Relaxed structures: MgIrAgIn

In MgIrAgIn, one Ag atom in 8 was replaced by Cu or Pt. All runs used one cell of 32 atoms, in which the atoms and the lattice relaxed.

Cu substituting for Ag in MgIrAgIn (F-43m), 1 in 8, relaxed in r2SCAN:
{"group": "F-43m", "cell": {"a": 12.931}, "sites": [["Ag", "4b", 0, 0, 0.5], ["Ag", "24g", 0.0011, 0.25, 0.75], ["Cu", "4a", 0, 0, 0], ["In", "16e", 0.1218, 0.1218, 0.8782], ["In", "16e", 0.1253, 0.1253, 0.3747], ["Ir", "4c", 0.25, 0.25, 0.25], ["Ir", "4d", 0.25, 0.25, 0.75], ["Ir", "24f", 0, 0, 0.2504], ["Mg", "16e", 0.1231, 0.1231, 0.1231], ["Mg", "16e", 0.1255, 0.1255, 0.6255]]}

Cu substituting for Ag in MgIrAgIn (F-43m), 1 in 8, relaxed in PBEsol:
{"group": "F-43m", "cell": {"a": 12.869}, "sites": [["Ag", "4b", 0, 0, 0.5], ["Ag", "24g", 0.0011, 0.25, 0.75], ["Cu", "4a", 0, 0, 0], ["In", "16e", 0.1219, 0.1219, 0.8781], ["In", "16e", 0.1253, 0.1253, 0.3747], ["Ir", "4c", 0.25, 0.25, 0.25], ["Ir", "4d", 0.25, 0.25, 0.75], ["Ir", "24f", 0, 0, 0.2506], ["Mg", "16e", 0.1232, 0.1232, 0.1232], ["Mg", "16e", 0.1255, 0.1255, 0.6255]]}

Pt substituting for Ag in MgIrAgIn (F-43m), 1 in 8, relaxed in r2SCAN:
{"group": "F-43m", "cell": {"a": 12.939}, "sites": [["Ag", "4b", 0, 0, 0.5], ["Ag", "24g", 0.0001, 0.25, 0.75], ["In", "16e", 0.1237, 0.1237, 0.8763], ["In", "16e", 0.1248, 0.1248, 0.3752], ["Ir", "4c", 0.25, 0.25, 0.25], ["Ir", "4d", 0.25, 0.25, 0.75], ["Ir", "24f", 0, 0, 0.2494], ["Mg", "16e", 0.123, 0.123, 0.123], ["Mg", "16e", 0.1247, 0.1247, 0.6247], ["Pt", "4a", 0, 0, 0]]}

Pt substituting for Ag in MgIrAgIn (F-43m), 1 in 8, relaxed in PBEsol:
{"group": "F-43m", "cell": {"a": 12.878}, "sites": [["Ag", "4b", 0, 0, 0.5], ["Ag", "24g", 0, 0.25, 0.75], ["In", "16e", 0.1239, 0.1239, 0.8761], ["In", "16e", 0.1248, 0.1248, 0.3752], ["Ir", "4c", 0.25, 0.25, 0.25], ["Ir", "4d", 0.25, 0.25, 0.75], ["Ir", "24f", 0, 0, 0.2494], ["Mg", "16e", 0.1233, 0.1233, 0.1233], ["Mg", "16e", 0.1247, 0.1247, 0.6247], ["Pt", "4a", 0, 0, 0]]}
